LaAs2O4I (P4/mmm)

This crystal was derived from LaBi2O4I (P4/mmm) by replacing Bi by As.

Structure relaxed by r2SCAN in the program VASP. Relaxed separately: PBEsol (VASP) and the machine-learned potential MACE-MPA-0.

Computing times, on virtual CPUs of a shared Intel Xeon server
Method | k-points | One run
r2SCAN (VASP) | 10×10×4 | 6.1 min on 1 CPU
PBEsol (VASP) | 10×10×4 | 3.1 min on 1 CPU
HSE06 (VASP) | 10×10×4 | 18 min on 16 CPUs
MACE-MPA-0 | n/a | under 1 s on 1 CPU
One run is the wall time to compute the 8-atom cell from scratch, at fixed geometry with those k-points, plus any analysis of its bands, orbitals and charges, which differs between methods. HSE06 (VASP) takes its exact exchange from every second k-point along each axis.

A machine-learned potential finds that this structure, once disturbed, distorts and gains at least 266 meV per atom. The formation energy's elemental references include the I2 molecule. The density of states is a broadened average over interpolated bands, and can be 20% or more from the value at the Fermi level itself.

The crystal is tetragonal (P4/mmm). Its primitive cell in fractional coordinates:
a, b, c = 3.768, 3.768, 9.359 Å; α, β, γ = 90°, 90°, 90°
O 0 0.5 0.1687
O 0 0.5 0.8313
O 0.5 0 0.1687
O 0.5 0 0.8313
I 0 0 0.5
La 0 0 0
As 0.5 0.5 0.26
As 0.5 0.5 0.74

Property | Method and value
Formation energy (eV/atom) | r2SCAN gives −1.713, PBEsol gives −1.708, MACE-MPA-0 gives −1.653
Volume per atom (Å³) | r2SCAN gives 16.60, PBEsol gives 16.07, MACE-MPA-0 gives 16.21
Density of states at E_F (states/eV per atom) | r2SCAN gives 0.06, PBEsol gives 0.05

It has no band gap in r2SCAN, and the states at the Fermi level are mainly I p. It has none in HSE06 either.

At 0 K, r2SCAN finds a vibration that is very soft or unstable.